Relaxed structures: IrCo2Ni2Al5

The amount of Sn in IrCo2Ni2Al5 was varied, by putting it in place of one Al atom (next to 4 Co and 4 Ni) in cells of 40 and 10 atoms. In each cell the atoms and the lattice relaxed.

Sn substituting for Al (next to 4 Co and 4 Ni) in IrCo2Ni2Al5 (R3m), 5% Sn, spin-polarized, relaxed in PBEsol (VASP):
{"group": "R3m", "cell": {"a": 8.193, "c": 25.085}, "sites": [["Al", "3a", 0, 0, 0.0985], ["Al", "3a", 0, 0, 0.3019], ["Al", "3a", 0, 0, 0.497], ["Al", "3a", 0, 0, 0.9023], ["Al", "9b", 0.0003, 0.5002, 0.9019], ["Al", "9b", 0.0053, 0.5027, 0.0987], ["Al", "9b", 0.1667, 0.3335, 0.0335], ["Al", "9b", 0.1667, 0.3335, 0.8306], ["Al", "9b", 0.1695, 0.3389, 0.6351], ["Co", "3a", 0, 0, 0.0004], ["Co", "3a", 0, 0, 0.8017], ["Co", "9b", 0.0065, 0.5033, 0.9996], ["Co", "9b", 0.1668, 0.3336, 0.1333], ["Ir", "3a", 0, 0, 0.2], ["Ir", "9b", 0.1667, 0.3334, 0.5335], ["Ni", "3a", 0, 0, 0.3995], ["Ni", "3a", 0, 0, 0.5977], ["Ni", "9b", 0.1669, 0.3338, 0.9334], ["Ni", "9b", 0.1709, 0.3418, 0.7339], ["Sn", "3a", 0, 0, 0.7001]]}

Sn substituting for Al (next to 4 Co and 4 Ni) in IrCo2Ni2Al5 (R3m), 20% Sn, spin-polarized, relaxed in PBEsol (VASP):
10
Lattice="2.0669 3.58 0 -2.0669 3.58 0 0 -2.3866 8.5417" pbc="T T T"
Co 0 0 0.123
Al 0 4.773 0.87
Ni 0 2.387 1.776
Al 0 0 2.544
Ir 0 4.773 3.409
Al 0 2.387 4.31
Co 0 0 5.068
Al 0 4.773 5.94
Ni 0 2.387 6.712
Sn 0 0 7.684
